Relaxed structures: CrO3

The amount of N in CrO3 was varied, by putting it in place of one O atom (site 2 of 3) in cells of 32 and 8 atoms. In each cell the atoms and the lattice relaxed.

N substituting for O (site 2 of 3) in CrO3 (Ama2), 4.17% N, spin-polarized, relaxed in r2SCAN+rVV10:
32
Lattice="-5.7029 -0.0247 -4.6461 -5.7029 0.0247 4.6461 0 8.2675 0.0502" pbc="T T T"
O -5.715 8.217 -4.145
Cr -7.129 3.236 -2.321
Cr -4.287 4.947 -2.325
O -8.55 4.09 -1.778
O -5.708 4.09 -1.778
O -2.849 4.113 -1.793
O -7.129 1.787 -1.718
O -4.296 6.391 -1.721
O -4.327 0.968 -1.599
N -7.129 7.372 -1.471
Cr -10.003 0.876 -0.041
Cr -4.254 0.876 -0.041
Cr -1.426 7.385 -0.033
Cr -7.129 7.508 0.137
O -10.081 2.331 0.537
O -4.176 2.331 0.537
O -2.839 8.241 0.501
O -8.58 0.107 0.577
O -5.678 0.107 0.577
O -7.129 5.978 0.55
O -1.426 5.958 0.614
O -1.426 3.15 0.771
O -7.129 3.155 0.762
O -9.994 5.099 0.766
O -4.263 5.099 0.766
Cr -7.129 3.285 2.318
Cr -4.267 4.972 2.321
O -7.129 1.843 2.931
O -5.705 4.138 2.853
O -4.258 6.416 2.925
O -4.227 0.992 3.047
O -7.129 7.249 3.054

N substituting for O (site 2 of 3) in CrO3 (Ama2), 4.17% N, spin-polarized, relaxed in rVV10:
32
Lattice="-5.7759 -0.0301 -4.7099 -5.7759 0.0301 4.7099 0 8.3459 0.0601" pbc="T T T"
O -5.788 8.289 -4.181
Cr -7.22 3.249 -2.354
Cr -4.346 4.994 -2.36
O -8.659 4.115 -1.81
O -5.781 4.115 -1.81
O -2.886 4.154 -1.822
O -7.22 1.783 -1.727
O -4.365 6.455 -1.735
O -4.371 0.981 -1.618
N -7.22 7.464 -1.493
Cr -10.134 0.888 -0.036
Cr -4.306 0.888 -0.036
Cr -1.444 7.446 0
Cr -7.22 7.583 0.13
O -2.876 8.32 0.529
O -8.688 0.11 0.581
O -5.752 0.11 0.581
O -10.211 2.364 0.555
O -4.229 2.364 0.555
O -7.22 6.031 0.559
O -1.444 6.006 0.68
O -7.22 3.198 0.762
O -1.444 3.157 0.778
O -10.125 5.16 0.773
O -4.315 5.16 0.773
Cr -7.22 3.323 2.341
Cr -4.318 5.024 2.35
O -5.778 4.184 2.888
O -7.22 1.86 2.961
O -4.299 6.486 2.975
O -4.293 1.011 3.092
O -7.22 7.295 3.13

N substituting for O (site 2 of 3) in CrO3 (Ama2), 16.7% N, spin-polarized, relaxed in r2SCAN+rVV10:
8
Lattice="0 0.0051 4.5774 0 4.1464 2.2958 -5.7555 0 0" pbc="T T T"
O -5.754 0.041 0.525
O -2.88 0.041 0.525
Cr -1.439 3.307 2.345
O -1.439 1.773 2.76
O -4.317 0.95 2.994
Cr -4.317 0.861 4.554
O -4.317 2.324 5.12
N -1.439 3.16 5.311

N substituting for O (site 2 of 3) in CrO3 (Ama2), 16.7% N, spin-polarized, relaxed in rVV10:
8
Lattice="0 0.0096 4.6518 0 4.1757 2.3372 -5.8239 0 0" pbc="T T T"
O -5.823 0.038 0.532
O -2.913 0.038 0.532
Cr -1.456 3.325 2.376
O -1.456 1.767 2.805
O -4.368 0.975 3.046
Cr -4.368 0.876 4.629
O -4.368 2.357 5.216
N -1.456 3.189 5.403
